Trigonal Pb3Si3CGe5 from first principles

Pb3Si3CGe5 was modelled from Sn3Si3CGe5 (P3m1; itself made from SiGe by substitution) by replacing Sn by Pb.

Structure relaxed by PBEsol in the program VASP. Relaxed separately: the machine-learned potential PET-OMat-S and LDA (GPAW).

Computing times, on virtual CPUs of a shared server
Method | k-points | One run
PBEsol (VASP) | 9×9×2 | not given
LDA (GPAW) | 9×9×2 | 2.8 min on 4 CPUs
SCAN (GPAW) | 9×9×2 | 2.9 min on 8 CPUs
PET-OMat-S | n/a | under 1 s on 1 CPU
One run is the wall time to compute the 12-atom cell from scratch, at fixed geometry with those k-points, plus any analysis of its bands, orbitals and charges, which differs between methods.

The density of states is a broadened average over interpolated bands, and can be 20% or more from the value at the Fermi level itself. The formation energy's elemental references include diamond-cubic C.

The crystal is trigonal (P3m1). Its primitive cell in POSCAR format:
Pb3Si3CGe5
1.0
4.0346 0 0
-2.0173 -3.4941 0
0 0 -20.3621
C Si Ge Pb
1 3 5 3
Direct
0 0 0.8787
0.3333 0.6667 0.672
0.6667 0.3333 0.3232
0.3333 0.6667 0.1672
0.6667 0.3333 0.7093
0.3333 0.6667 0.5548
0 0 0.3598
0.6667 0.3333 0.2046
0.3333 0.6667 0.0504
0 0 0.9901
0.6667 0.3333 0.8458
0 0 0.4941

Method | Formation energy (eV/atom) | Volume per atom (Å³) | Bulk modulus (GPa) | Density of states within 0.4 eV of E_F (states/eV per atom)
PBEsol | 0.447 | 23.92 | n/a | 0.19
PET-OMat-S | 0.435 | 24.95 | 52 | n/a
LDA | 0.441 | 23.28 | n/a | 0.18

It has no band gap in PBEsol.

At 0 K, PET-OMat-S finds a vibration that is very soft or unstable. In PBEsol it is unstable against its elements.